Relaxed structures: Cu2CdGeSSe3

In Cu2CdGeSSe3, one Cd atom in 5 was replaced by Na or Hg. All runs used one cell of 40 atoms, in which the atoms and the lattice relaxed.

Cu2CdGeSSe3 (P1), relaxed in r2SCAN:
40
Lattice="-8.0009 4.0371 5.4734 -3.9737 -8.0745 5.4693 4.0796 8.0739 5.459" pbc="T T T"
S -0.141 0 1.23
Ge -1.926 0 2.645
Se -1.961 -1.869 4.142
Se -1.961 1.868 4.142
Cu -3.983 -6.173 5.472
Cu -3.983 -1.901 5.472
Cu -3.983 1.901 5.472
Cu 0.044 2.136 5.467
Cu 0.044 5.938 5.467
Se -3.756 -4.037 6.618
Se -7.783 0 6.623
Se -3.756 4.037 6.618
Se 0.271 8.074 6.613
S -4.115 0 6.699
S -0.089 4.037 6.694
Cd -5.974 -4.038 8.088
Ge -5.9 -0.001 8.114
Cd -1.948 -0.001 8.083
Cd -5.975 4.036 8.087
Ge -1.873 4.036 8.109
Cd 2.079 4.036 8.078
Cd -1.948 8.073 8.082
Se -9.962 -2.169 9.616
Se -1.908 -2.169 9.607
Se -5.935 -1.869 9.611
Se -5.935 1.868 9.611
Se -1.908 2.168 9.606
Se -1.908 5.905 9.606
Se -5.935 6.205 9.611
Se -1.908 10.242 9.606
Cu -7.957 -1.901 10.941
Cu -7.957 1.901 10.941
Cu -3.93 2.136 10.936
Cu -3.93 5.938 10.936
Cu -3.93 10.21 10.936
Se -7.73 4.037 12.087
S -8.089 0 12.168
S -4.063 4.037 12.163
Ge -9.874 -0.001 13.583
Ge -5.847 4.036 13.578

Cu2CdGeSSe3 (P1), relaxed in PBEsol:
40
Lattice="-7.9448 4.0067 5.4443 -3.9452 -8.0124 5.4401 4.0483 8.0112 5.4275" pbc="T T T"
S -0.121 0.001 1.204
Ge -1.909 0 2.632
Se -1.95 -1.873 4.14
Se -1.95 1.873 4.14
Cu -3.955 -6.125 5.442
Cu -3.956 -1.888 5.443
Cu -3.957 1.888 5.441
Cu 0.041 2.118 5.437
Cu 0.041 5.893 5.435
Se -3.746 -4.006 6.562
Se -7.744 0.001 6.567
S -4.067 0.001 6.643
Se -3.747 4.006 6.561
S -0.07 4.006 6.637
Se 0.25 8.012 6.555
Cd -5.932 -4.007 8.042
Cd -1.935 -0.001 8.036
Cd -5.933 4.006 8.041
Cd 2.063 4.005 8.03
Cd -1.936 8.011 8.035
Ge -5.856 0 8.071
Ge -1.858 4.005 8.065
Se -9.894 -2.133 9.585
Se -1.898 -2.134 9.574
Se -5.896 -1.873 9.58
Se -5.897 1.873 9.579
Se -1.899 2.133 9.574
Se -1.899 5.878 9.574
Se -5.898 6.14 9.579
Se -1.9 10.145 9.573
Cu -7.902 -1.888 10.883
Cu -7.903 1.888 10.881
Cu -3.905 2.117 10.877
Cu -3.906 5.893 10.875
Cu -3.906 10.13 10.876
Se -7.693 4.006 12.001
S -8.013 0.001 12.082
S -4.016 4.006 12.077
Ge -9.802 0 13.51
Ge -5.805 4.005 13.504

Cu2CdGeSSe3 (P1), relaxed in HSEsol:
40
Lattice="-7.9245 4.0053 5.4382 -3.9361 -8.0111 5.4338 4.041 8.0109 5.4241" pbc="T T T"
S -0.145 0 1.241
Ge -1.911 0 2.631
Se -1.94 -1.852 4.098
Se -1.94 1.851 4.098
Cu -3.941 -6.119 5.434
Cu -3.941 -1.892 5.434
Cu -3.941 1.892 5.434
Cu 0.047 2.114 5.429
Cu 0.047 5.898 5.429
Se -3.719 -4.005 6.592
Se -7.708 0 6.597
Se -3.719 4.006 6.592
Se 0.269 8.011 6.587
S -4.081 0 6.675
S -0.092 4.006 6.67
Cd -5.922 -4.006 8.038
Cd -1.933 -0.001 8.033
Cd -5.922 4.004 8.038
Cd 2.055 4.005 8.028
Cd -1.933 8.01 8.033
Ge -5.847 0 8.064
Ge -1.858 4.005 8.059
Se -9.865 -2.155 9.536
Se -1.888 -2.155 9.527
Se -5.877 -1.852 9.531
Se -5.876 1.851 9.532
Se -1.888 2.154 9.526
Se -1.888 5.856 9.527
Se -5.876 6.159 9.531
Se -1.888 10.165 9.526
Cu -7.877 -1.892 10.867
Cu -7.877 1.892 10.868
Cu -3.889 2.114 10.863
Cu -3.889 5.898 10.863
Cu -3.888 10.125 10.863
Se -7.655 4.006 12.026
S -8.017 0 12.109
S -4.028 4.006 12.104
Ge -9.783 -0.001 13.498
Ge -5.794 4.005 13.493

Cu2CdGeSSe3 (P1), relaxed in HSE06:
40
Lattice="-8.0213 4.0554 5.5098 -3.983 -8.1107 5.5065 4.0925 8.1105 5.4991" pbc="T T T"
S -0.158 0 1.269
Ge -1.938 0 2.664
Se -1.959 -1.866 4.141
Se -1.959 1.866 4.141
Cu -3.984 -6.196 5.506
Cu -3.984 -1.915 5.506
Cu -3.984 1.915 5.506
Cu 0.054 2.141 5.502
Cu 0.054 5.97 5.502
Se -3.76 -4.055 6.695
Se -7.798 0 6.698
Se -3.761 4.056 6.694
Se 0.277 8.111 6.691
S -4.141 0 6.775
S -0.103 4.055 6.772
Cd -5.999 -4.056 8.149
Cd -1.961 -0.001 8.146
Cd -5.999 4.055 8.149
Cd 2.077 4.055 8.142
Cd -1.961 8.11 8.145
Ge -5.921 0 8.17
Ge -1.883 4.055 8.167
Se -1.904 -2.19 9.644
Se -5.942 -1.866 9.647
Se -5.942 1.866 9.647
Se -1.904 2.189 9.643
Se -1.904 5.921 9.644
Se -5.942 6.245 9.647
Se -1.905 10.3 9.643
Se -9.98 -2.19 9.651
Cu -7.967 -1.915 11.012
Cu -7.967 1.915 11.012
Cu -3.929 2.141 11.009
Cu -3.929 5.97 11.009
Cu -3.929 10.251 11.009
Se -7.744 4.056 12.201
S -8.124 0 12.282
S -4.086 4.055 12.278
Ge -9.904 0 13.677
Ge -5.866 4.055 13.673

Na substituting for Cd in Cu2CdGeSSe3 (P1), 1 in 5, relaxed in r2SCAN:
40
Lattice="-8.0616 4.0476 5.4063 -4.0124 -8.1088 5.3994 4.1338 8.1158 5.4111" pbc="T T T"
S -0.301 -0.011 1.135
Ge -1.993 -0.017 2.575
Se -1.968 -1.877 4.104
Se -1.961 1.844 4.099
Cu -4.028 -6.181 5.407
Cu -4.001 -1.918 5.409
Cu -3.982 1.917 5.426
Cu 0.087 2.157 5.377
Cu 0.072 5.978 5.411
Se -3.654 4.059 6.502
Se -3.802 -4.055 6.561
Se -7.813 -0.028 6.565
S -4.14 -0.004 6.628
S -0.001 4.056 6.631
Se 0.197 8.117 6.573
Na -6.064 4.062 7.826
Cd -6.048 -4.085 8.002
Cd -1.956 0.04 7.989
Ge -1.836 4.077 7.983
Cd -2.021 8.12 8.027
Ge -5.922 0.003 8.068
Se -10.031 -2.194 9.538
Se -1.914 -2.136 9.494
Se -5.972 -1.911 9.506
Se -5.963 1.863 9.505
Se -1.901 2.212 9.498
Se -1.889 5.932 9.518
Se -5.944 6.25 9.515
Se -1.895 10.296 9.551
Cu -7.995 -1.905 10.84
Cu -7.983 1.909 10.796
Cu -3.954 2.132 10.787
Cu -3.939 5.962 10.809
Cu -3.952 10.211 10.833
S -8.187 0.014 12.037
S -4.087 4.045 12.027
Se -7.772 4.057 11.95
Ge -5.882 4.054 13.439
Cd -5.908 8.101 13.424
Ge -9.974 -0.004 13.471

Na substituting for Cd in Cu2CdGeSSe3 (P1), 1 in 5, relaxed in PBEsol:
40
Lattice="-8.0001 4.0134 5.3822 -3.9832 -8.0398 5.3727 4.1029 8.0487 5.3868" pbc="T T T"
S -0.298 -0.014 1.104
Ge -1.983 -0.018 2.565
Se -1.954 -1.879 4.107
Se -1.95 1.843 4.102
Cu -4.005 -6.126 5.38
Cu -3.974 -1.902 5.385
Cu -3.961 1.892 5.397
Cu 0.081 2.14 5.354
Cu 0.067 5.928 5.388
Se -3.605 4.027 6.424
Se -3.793 -4.021 6.513
Se -7.762 -0.033 6.518
Se 0.175 8.05 6.525
S -4.086 -0.005 6.584
S 0.03 4.022 6.585
Na -6.002 4.032 7.75
Cd -1.937 0.042 7.95
Ge -1.809 4.046 7.946
Cd -6.002 -4.048 7.968
Ge -5.869 0.004 8.037
Cd -2.008 8.053 7.991
Se -9.962 -2.157 9.515
Se -1.905 -2.099 9.47
Se -5.935 -1.91 9.487
Se -5.921 1.874 9.478
Se -1.892 2.181 9.47
Se -1.879 5.901 9.495
Se -5.9 6.175 9.491
Se -1.886 10.191 9.53
Cu -7.925 1.898 10.75
Cu -3.925 2.117 10.739
Cu -7.949 -1.875 10.788
Cu -3.911 5.909 10.764
Cu -3.926 10.117 10.784
Se -7.728 4.026 11.874
S -8.112 0.021 11.97
S -4.034 4.01 11.958
Ge -9.903 -0.003 13.414
Ge -5.835 4.021 13.379
Cd -5.853 8.035 13.363

Na substituting for Cd in Cu2CdGeSSe3 (P1), 1 in 5, relaxed in HSE06:
40
Lattice="-8.0853 4.0727 5.458 -4.0223 -8.1516 5.4484 4.1269 8.1552 5.4426" pbc="T T T"
S -0.306 -0.008 1.181
Ge -2 -0.013 2.599
Se -1.982 -1.876 4.106
Se -1.983 1.84 4.109
Cu 0.074 2.174 5.416
Cu 0.052 6.009 5.449
Cu -4.047 -6.217 5.455
Cu -4.016 -1.93 5.452
Cu -4.011 1.926 5.472
Se -3.804 -4.075 6.637
Se -7.82 -0.023 6.642
Se -3.649 4.082 6.56
Se 0.191 8.158 6.64
S -4.165 -0.006 6.718
S -0.013 4.08 6.718
Na -6.065 4.083 7.914
Ge -1.846 4.099 8.043
Cd -6.054 -4.114 8.082
Ge -5.941 -0.012 8.135
Cd -1.959 0.042 8.055
Cd -2.031 8.161 8.094
Se -1.939 -2.149 9.54
Se -1.925 2.236 9.542
Se -10.068 -2.214 9.593
Se -6.003 -1.919 9.559
Se -5.992 1.842 9.563
Se -1.916 5.95 9.56
Se -5.98 6.313 9.57
Se -1.929 10.361 9.59
Cu -8.032 -1.912 10.933
Cu -8.017 1.918 10.88
Cu -3.982 2.141 10.874
Cu -3.973 5.993 10.89
Cu -3.991 10.273 10.917
Se -7.792 4.082 12.068
S -8.228 0.018 12.173
S -4.125 4.067 12.159
Ge -5.916 4.073 13.547
Cd -5.924 8.142 13.534
Ge -10.008 0.009 13.587

Hg substituting for Cd in Cu2CdGeSSe3 (P1), 1 in 5, relaxed in r2SCAN:
40
Lattice="-8.0067 4.0399 5.4735 -3.9764 -8.08 5.4697 4.0825 8.0792 5.4593" pbc="T T T"
S -0.149 0.001 1.218
Ge -1.924 -0.003 2.641
Se -1.959 -1.871 4.142
Se -1.956 1.868 4.139
Cu -3.991 -6.18 5.468
Cu -3.982 -1.903 5.47
Cu -3.978 1.903 5.465
Cu 0.046 2.141 5.472
Cu 0.047 5.943 5.465
Se -3.763 -4.042 6.616
Se -7.791 0.008 6.625
Se -3.753 4.039 6.605
Se 0.265 8.076 6.619
S -4.12 0.002 6.694
S -0.088 4.043 6.695
Cd -5.984 -4.046 8.082
Ge -5.904 -0.005 8.112
Cd -1.953 0.004 8.078
Hg -5.965 4.038 8.116
Ge -1.876 4.042 8.107
Cd 2.079 4.037 8.082
Cd -1.957 8.081 8.087
Se -9.969 -2.172 9.617
Se -1.91 -2.165 9.602
Se -5.935 -1.877 9.607
Se -5.937 1.848 9.632
Se -1.913 2.172 9.604
Se -1.91 5.91 9.607
Se -5.937 6.23 9.631
Se -1.908 10.252 9.607
Cu -7.956 -1.907 10.936
Cu -7.962 1.896 10.945
Cu -3.929 2.129 10.944
Cu -3.928 5.951 10.943
Cu -3.938 10.223 10.931
Se -7.738 4.039 12.086
S -8.099 -0.007 12.168
S -4.07 4.04 12.159
Ge -9.886 0.003 13.581
Ge -5.854 4.039 13.577

Hg substituting for Cd in Cu2CdGeSSe3 (P1), 1 in 5, relaxed in PBEsol:
40
Lattice="-7.9493 4.0094 5.446 -3.9477 -8.0182 5.4418 4.0501 8.0169 5.4284" pbc="T T T"
S -0.127 0.001 1.194
Ge -1.906 -0.003 2.63
Se -1.95 -1.875 4.141
Se -1.948 1.872 4.138
Cu -3.966 -6.131 5.439
Cu -3.958 -1.89 5.443
Cu -3.955 1.889 5.437
Cu 0.04 2.122 5.442
Cu 0.04 5.898 5.435
Se -3.742 4.008 6.549
Se -3.749 -4.011 6.56
Se -7.748 0.007 6.57
S -4.07 0.002 6.641
S -0.068 4.012 6.641
Se 0.247 8.014 6.561
Cd -5.936 -4.015 8.039
Cd -1.936 0.004 8.032
Cd 2.066 4.005 8.034
Cd -1.94 8.019 8.04
Ge -5.857 -0.004 8.072
Hg -5.923 4.008 8.064
Ge -1.86 4.011 8.066
Se -9.902 -2.136 9.589
Se -1.903 -2.13 9.571
Se -5.899 -1.88 9.578
Se -5.9 1.855 9.601
Se -1.906 2.136 9.572
Se -1.903 5.883 9.576
Se -5.9 6.162 9.6
Se -1.903 10.154 9.576
Cu -7.905 -1.892 10.88
Cu -7.91 1.884 10.888
Cu -3.906 2.113 10.886
Cu -3.906 5.904 10.885
Cu -3.916 10.141 10.873
Se -7.697 4.008 12.001
S -8.02 -0.005 12.087
S -4.021 4.009 12.078
Ge -9.811 0.002 13.513
Ge -5.81 4.008 13.508

Hg substituting for Cd in Cu2CdGeSSe3 (P1), 1 in 5, relaxed in HSEsol:
40
Lattice="-7.9242 4.0072 5.4401 -3.9359 -8.0139 5.4351 4.0401 8.014 5.4254" pbc="T T T"
S -0.143 0 1.238
Ge -1.905 -0.002 2.629
Se -1.94 -1.852 4.098
Se -1.938 1.851 4.096
Cu -3.947 -6.124 5.434
Cu -3.942 -1.892 5.434
Cu -3.939 1.892 5.43
Cu 0.043 2.116 5.435
Cu 0.046 5.9 5.43
Se -3.719 -4.008 6.589
Se -7.707 0.006 6.598
Se -3.716 4.007 6.583
Se 0.271 8.012 6.59
S -4.081 0.001 6.675
S -0.094 4.009 6.674
Cd -5.92 -4.009 8.037
Cd -1.932 0.002 8.033
Cd 2.056 4.006 8.033
Cd -1.931 8.016 8.037
Ge -5.846 -0.001 8.064
Hg -5.904 4.007 8.062
Ge -1.861 4.009 8.061
Se -9.868 -2.156 9.538
Se -1.891 -2.154 9.526
Se -5.877 -1.853 9.53
Se -5.877 1.839 9.547
Se -1.893 2.156 9.527
Se -1.892 5.859 9.529
Se -5.878 6.175 9.547
Se -1.89 10.171 9.529
Cu -7.877 -1.893 10.866
Cu -7.881 1.888 10.875
Cu -3.888 2.111 10.871
Cu -3.888 5.905 10.871
Cu -3.894 10.133 10.863
Se -7.654 4.006 12.026
S -8.017 -0.005 12.114
S -4.03 4.008 12.106
Ge -9.785 0.001 13.499
Ge -5.795 4.007 13.496

Hg substituting for Cd in Cu2CdGeSSe3 (P1), 1 in 5, relaxed in HSE06:
40
Lattice="-8.0227 4.0572 5.5145 -3.9847 -8.1142 5.5097 4.0908 8.1142 5.5001" pbc="T T T"
S -0.153 0 1.268
Ge -1.93 -0.002 2.663
Se -1.964 -1.867 4.142
Se -1.962 1.866 4.14
Cu -3.995 -6.203 5.508
Cu -3.99 -1.914 5.507
Cu -3.987 1.914 5.503
Cu 0.045 2.144 5.509
Cu 0.048 5.973 5.503
Se -3.76 -4.058 6.691
Se -7.797 0.005 6.699
Se -3.755 4.057 6.684
Se 0.28 8.112 6.692
S -4.139 0.001 6.779
S -0.101 4.059 6.777
Cd -1.955 0.002 8.147
Cd 2.083 4.056 8.146
Cd -5.994 -4.06 8.15
Ge -5.92 -0.002 8.172
Hg -5.972 4.057 8.18
Ge -1.883 4.059 8.17
Cd -1.956 8.116 8.15
Se -1.913 -2.189 9.645
Se -5.949 -1.869 9.649
Se -1.915 2.191 9.646
Se -1.914 5.924 9.647
Se -1.913 10.306 9.647
Se -9.99 -2.191 9.657
Se -5.95 1.853 9.666
Se -5.951 6.26 9.666
Cu -7.974 -1.916 11.014
Cu -7.979 1.911 11.023
Cu -3.936 2.139 11.02
Cu -3.936 5.977 11.019
Cu -3.941 10.262 11.012
Se -7.744 4.056 12.203
S -8.125 -0.004 12.292
S -4.088 4.058 12.285
Ge -9.908 0.002 13.682
Ge -5.869 4.057 13.68
